Relaxed structures: TiNiSi2

In TiNiSi2, every Ti atom was replaced by Zr or Hf. Each began in the structure of TiNiSi2, and the atoms and the lattice relaxed within its symmetry.

ZrNiSi2 (P4/mmm), held on the lattice of TiNiSi2, spin-polarized, relaxed in PBEsol (GPAW):
{"group": "P4/mmm", "cell": {"a": 3.777, "c": 3.501}, "sites": [["Ni", "1d", 0.5, 0.5, 0.5], ["Si", "2f", 0, 0.5, 0], ["Zr", "1b", 0, 0, 0.5]]}
